Monoclinic TiNbCo2NiAl from first principles

This crystal was built from Ti2Co2NiAl (Cmmm; itself made from TiCo by substitution) by replacing 50% of the Ti by Nb in an ordered pattern.

The geometry is from r2SCAN (500 eV cutoff) under symmetry constraints. Values from the hybrid HSE06, PBEsol and the machine-learned potential SevenNet-l3i5 follow a separate relaxation.

Computing times, on virtual CPUs of a shared AMD EPYC server
Method | k-points | One run
r2SCAN | 6×6×5 | 94 s on 1 CPU
PBEsol | 6×6×5 | 65 s on 1 CPU
r2SCAN (second run) | 6×6×5 | 2 min on 2 CPUs
HSE06 | 6×6×5 | 2.3 min on 6 CPUs
SevenNet-l3i5 | n/a | under 1 s on 1 CPU
One run is the wall time to compute the 12-atom cell from scratch, at fixed geometry with those k-points, plus any analysis of its bands, orbitals and charges, which differs between methods.

The properties listed below are for a state with no moment on Co or Ni. HSE06 tends to make a metal's bands too wide and its moments too large, so a GGA is often nearer to measurement. The density of states is a broadened average over interpolated bands, and can be 20% or more from the value at the Fermi level itself.

data_TiNbCo2NiAl
_symmetry_space_group_name_H-M 'C2/m'
_symmetry_Int_Tables_number 12
_cell_length_a 8.437
_cell_length_b 5.545
_cell_length_c 6.918
_cell_angle_alpha 90
_cell_angle_beta 107.14
_cell_angle_gamma 90
loop_
_atom_site_label
_atom_site_fract_x
_atom_site_fract_y
_atom_site_fract_z
Al1 0 0 0
Al2 0 0.5 0
Ti1 0.1723 0 0.6624
Nb1 0.3182 0 0.3449
Co1 0.0576 0.2515 0.3058
Ni1 0.25 0.25 0

At 0 K, r2SCAN finds no imaginary vibration at the zone centre, though PBEsol finds almost no stiffness against one strain.

Property | Method and value
Formation energy (eV/atom) | r2SCAN gives −0.266, HSE06 gives −0.142, PBEsol gives −0.353, SevenNet-l3i5 gives −0.406
Volume per atom (Å³) | r2SCAN gives 12.89, HSE06 gives 12.79, PBEsol gives 12.72, SevenNet-l3i5 gives 13.13
Density of states within 0.4 eV of E_F (states/eV per atom) | r2SCAN gives 0.87, HSE06 gives 0.49, PBEsol gives 0.93

It has no band gap in r2SCAN. It has none in HSE06 either.